Relaxed structures: Pt2NiGa

In Pt2NiGa, every Pt atom was replaced by Co or Pd. Each began in the structure of Pt2NiGa, and the atoms and the lattice relaxed within its symmetry.

Pt2NiGa (P4/mmm), spin-polarized, relaxed in PBEsol (VASP):
{"group": "P4/mmm", "cell": {"a": 3.867, "c": 3.617}, "sites": [["Ga", "1c", 0.5, 0.5, 0], ["Ni", "1a", 0, 0, 0], ["Pt", "2e", 0, 0.5, 0.5]]}

Pt2NiGa (P4/mmm), spin-polarized, relaxed in LDA (GPAW):
{"group": "P4/mmm", "cell": {"a": 3.836, "c": 3.593}, "sites": [["Ga", "1c", 0.5, 0.5, 0], ["Ni", "1a", 0, 0, 0], ["Pt", "2e", 0, 0.5, 0.5]]}

Pt2NiGa (P4/mmm), spin-polarized, relaxed in MS-B86bl (VASP):
{"group": "P4/mmm", "cell": {"a": 3.866, "c": 3.634}, "sites": [["Ga", "1c", 0.5, 0.5, 0], ["Ni", "1a", 0, 0, 0], ["Pt", "2e", 0, 0.5, 0.5]]}

Pt2NiGa (P4/mmm), spin-polarized, relaxed in SCAN (VASP):
{"group": "P4/mmm", "cell": {"a": 3.842, "c": 3.609}, "sites": [["Ga", "1c", 0.5, 0.5, 0], ["Ni", "1a", 0, 0, 0], ["Pt", "2e", 0, 0.5, 0.5]]}

Pt2NiGa (P4/mmm), spin-polarized, relaxed in WC (SIESTA):
{"group": "P4/mmm", "cell": {"a": 3.876, "c": 3.653}, "sites": [["Ga", "1c", 0.5, 0.5, 0], ["Ni", "1a", 0, 0, 0], ["Pt", "2e", 0, 0.5, 0.5]]}

Co2NiGa (P4/mmm), spin-polarized, relaxed in r2SCAN (VASP):
{"group": "P4/mmm", "cell": {"a": 3.444, "c": 3.834}, "sites": [["Co", "2e", 0, 0.5, 0.5], ["Ga", "1c", 0.5, 0.5, 0], ["Ni", "1a", 0, 0, 0]]}

Co2NiGa (P4/mmm), spin-polarized, relaxed in LDA (GPAW):
{"group": "P4/mmm", "cell": {"a": 3.45, "c": 3.617}, "sites": [["Co", "2e", 0, 0.5, 0.5], ["Ga", "1c", 0.5, 0.5, 0], ["Ni", "1a", 0, 0, 0]]}

Co2NiGa (P4/mmm), spin-polarized, relaxed in MS-B86bl (VASP):
{"group": "P4/mmm", "cell": {"a": 3.454, "c": 3.822}, "sites": [["Co", "2e", 0, 0.5, 0.5], ["Ga", "1c", 0.5, 0.5, 0], ["Ni", "1a", 0, 0, 0]]}

Co2NiGa (P4/mmm), spin-polarized, relaxed in SCAN (VASP):
{"group": "P4/mmm", "cell": {"a": 3.43, "c": 3.829}, "sites": [["Co", "2e", 0, 0.5, 0.5], ["Ga", "1c", 0.5, 0.5, 0], ["Ni", "1a", 0, 0, 0]]}

Pd2NiGa (P4/mmm), spin-polarized, unstable to distortion according to a learned potential, relaxed in LDA (GPAW):
{"group": "P4/mmm", "cell": {"a": 3.843, "c": 3.497}, "sites": [["Ga", "1c", 0.5, 0.5, 0], ["Ni", "1a", 0, 0, 0], ["Pd", "2e", 0, 0.5, 0.5]]}

Pd2NiGa (P4/mmm), spin-polarized, unstable to distortion according to a learned potential, relaxed in MS-B86bl (VASP):
{"group": "P4/mmm", "cell": {"a": 3.875, "c": 3.585}, "sites": [["Ga", "1c", 0.5, 0.5, 0], ["Ni", "1a", 0, 0, 0], ["Pd", "2e", 0, 0.5, 0.5]]}

Pd2NiGa (P4/mmm), spin-polarized, unstable to distortion according to a learned potential, relaxed in SCAN (VASP):
{"group": "P4/mmm", "cell": {"a": 3.882, "c": 3.548}, "sites": [["Ga", "1c", 0.5, 0.5, 0], ["Ni", "1a", 0, 0, 0], ["Pd", "2e", 0, 0.5, 0.5]]}

Pd2NiGa (P4/mmm), spin-polarized, unstable to distortion according to a learned potential, relaxed in WC (SIESTA):
{"group": "P4/mmm", "cell": {"a": 3.883, "c": 3.552}, "sites": [["Ga", "1c", 0.5, 0.5, 0], ["Ni", "1a", 0, 0, 0], ["Pd", "2e", 0, 0.5, 0.5]]}

Co2NiGa (P4/mmm), held on the lattice of Pt2NiGa, spin-polarized, relaxed in r2SCAN (VASP):
{"group": "P4/mmm", "cell": {"a": 3.899, "c": 3.623}, "sites": [["Co", "2e", 0, 0.5, 0.5], ["Ga", "1c", 0.5, 0.5, 0], ["Ni", "1a", 0, 0, 0]]}

Co2NiGa (P4/mmm), held on the lattice of Pt2NiGa, spin-polarized, relaxed in PBEsol (VASP):
{"group": "P4/mmm", "cell": {"a": 3.867, "c": 3.617}, "sites": [["Co", "2e", 0, 0.5, 0.5], ["Ga", "1c", 0.5, 0.5, 0], ["Ni", "1a", 0, 0, 0]]}

Co2NiGa (P4/mmm), held on the lattice of Pt2NiGa, spin-polarized, relaxed in LDA (GPAW):
{"group": "P4/mmm", "cell": {"a": 3.836, "c": 3.593}, "sites": [["Co", "2e", 0, 0.5, 0.5], ["Ga", "1c", 0.5, 0.5, 0], ["Ni", "1a", 0, 0, 0]]}

Co2NiGa (P4/mmm), held on the lattice of Pt2NiGa, spin-polarized, relaxed in MS-B86bl (VASP):
{"group": "P4/mmm", "cell": {"a": 3.866, "c": 3.635}, "sites": [["Co", "2e", 0, 0.5, 0.5], ["Ga", "1c", 0.5, 0.5, 0], ["Ni", "1a", 0, 0, 0]]}

Co2NiGa (P4/mmm), held on the lattice of Pt2NiGa, spin-polarized, relaxed in SCAN (VASP):
{"group": "P4/mmm", "cell": {"a": 3.842, "c": 3.61}, "sites": [["Co", "2e", 0, 0.5, 0.5], ["Ga", "1c", 0.5, 0.5, 0], ["Ni", "1a", 0, 0, 0]]}
